Relaxed structures: CoC2N2S2

In CoC2N2S2, every Co atom was replaced by Cu or Zn. Each began in the structure of CoC2N2S2, and the atoms and the lattice relaxed within its symmetry.

CoC2N2S2 (C2/m), spin-polarized, relaxed in r2SCAN+rVV10 (our DFT code):
{"group": "C2/m", "cell": {"a": 10.526, "b": 3.683, "c": 6.03, "beta": 105.1}, "sites": [["C", "4i", 0.2383, 0, 0.7857], ["Co", "2a", 0, 0, 0], ["N", "4i", 0.1372, 0, 0.8313], ["S", "4i", 0.1167, 0.5, 0.2681]]}

CuC2N2S2 (C2/m), spin-polarized, unstable to distortion according to a learned potential, relaxed in r2SCAN+rVV10 (our DFT code):
{"group": "C2/m", "cell": {"a": 10.328, "b": 3.799, "c": 5.975, "beta": 101.71}, "sites": [["C", "4i", 0.2395, 0, 0.7868], ["Cu", "2a", 0, 0, 0], ["N", "4i", 0.1361, 0, 0.8376], ["S", "4i", 0.1157, 0.5, 0.2812]]}

CuC2N2S2 (C2/m), spin-polarized, unstable to distortion according to a learned potential, relaxed in rVV10 (our DFT code):
{"group": "C2/m", "cell": {"a": 10.465, "b": 3.879, "c": 5.992, "beta": 101.12}, "sites": [["C", "4i", 0.2382, 0, 0.7831], ["Cu", "2a", 0, 0, 0], ["N", "4i", 0.1351, 0, 0.8346], ["S", "4i", 0.1179, 0.5, 0.2872]]}

ZnC2N2S2 (C2/m), unstable to distortion according to a learned potential, relaxed in r2SCAN+rVV10 (our DFT code):
{"group": "C2/m", "cell": {"a": 10.444, "b": 3.808, "c": 6.055, "beta": 102.56}, "sites": [["C", "4i", 0.2426, 0, 0.7846], ["N", "4i", 0.1405, 0, 0.8336], ["S", "4i", 0.1143, 0.5, 0.2826], ["Zn", "2a", 0, 0, 0]]}

ZnC2N2S2 (C2/m), unstable to distortion according to a learned potential, relaxed in LDA (CP2K):
{"group": "C2/m", "cell": {"a": 10.36, "b": 3.733, "c": 5.982, "beta": 105.38}, "sites": [["C", "4i", 0.2385, 0, 0.7827], ["N", "4i", 0.1356, 0, 0.8301], ["S", "4i", 0.1188, 0.5, 0.2819], ["Zn", "2a", 0, 0, 0]]}
